Crystal record: NbZrSnSe6 (R3)

NbZrSnSe6 was derived from HfZrSnSe6 (R3; itself made from HfSe2 by substitution) by replacing Hf by Nb.

How was it computed?
Our DFT code relaxed the cell in r2SCAN+rVV10, with our DFT code's soft PAW datasets, plane waves to 500 eV, Gaussian smearing of 0.1 eV. That geometry also served for the hybrid HSE06 (our DFT code). A copy was also relaxed with rVV10 (our DFT code).

Computing times, on virtual CPUs of a shared AMD EPYC server
Method | k-points | One run
r2SCAN+rVV10 (our DFT code) | 5×5×5 | 70 s on 1 CPU
rVV10 (our DFT code) | 5×5×5 | 44 s on 1 CPU
r2SCAN (our DFT code) | 5×5×5 | 52 s on 1 CPU
HSE06 (our DFT code) | 5×5×5 | 78 s on 6 CPUs
One run is the wall time to compute the 9-atom cell from scratch, at fixed geometry with those k-points, plus any analysis of its bands, orbitals and charges, which differs between methods.

HSE06 tends to make a metal's bands too wide and its moments too large, so a GGA is often nearer to measurement. The density of states is a broadened average over interpolated bands, and can be 20% or more from the value at the Fermi level itself.

Where are the atoms?
The crystal is trigonal (R3). Its primitive cell in fractional coordinates:
a, b, c = 7.176, 7.176, 7.176 Å; α, β, γ = 54.58°, 54.58°, 54.58°
Se 0.7748 0.0762 0.4033
Se 0.2422 0.9086 0.5951
Se 0.4033 0.7748 0.0762
Se 0.9086 0.5951 0.2422
Se 0.0762 0.4033 0.7748
Se 0.5951 0.2422 0.9086
Zr 0.6704 0.6704 0.6704
Sn 0.3379 0.3379 0.3379
Nb 0.9916 0.9916 0.9916

What does the calculation predict?
Property | r2SCAN+rVV10 | HSE06 | rVV10
Formation energy (eV/atom) | −0.933 | n/a | −0.760
Volume per atom (Å³) | 25.36 | n/a | 26.15
Bulk modulus (GPa) | n/a | n/a | 32
Density of states at E_F (states/eV per atom) | 0.29 | 0.21 | 0.35
Shear modulus (GPa) | n/a | n/a | 18

It has no band gap in r2SCAN+rVV10, and the states at the Fermi level are mainly Nb d and Se p. It has none in HSE06 either. BEEF-vdW in the program VASP disagrees on the volume per atom, giving 28.23 Å³.

What is known of its stability?
At 0 K, r2SCAN+rVV10 finds no imaginary vibration at the zone centre.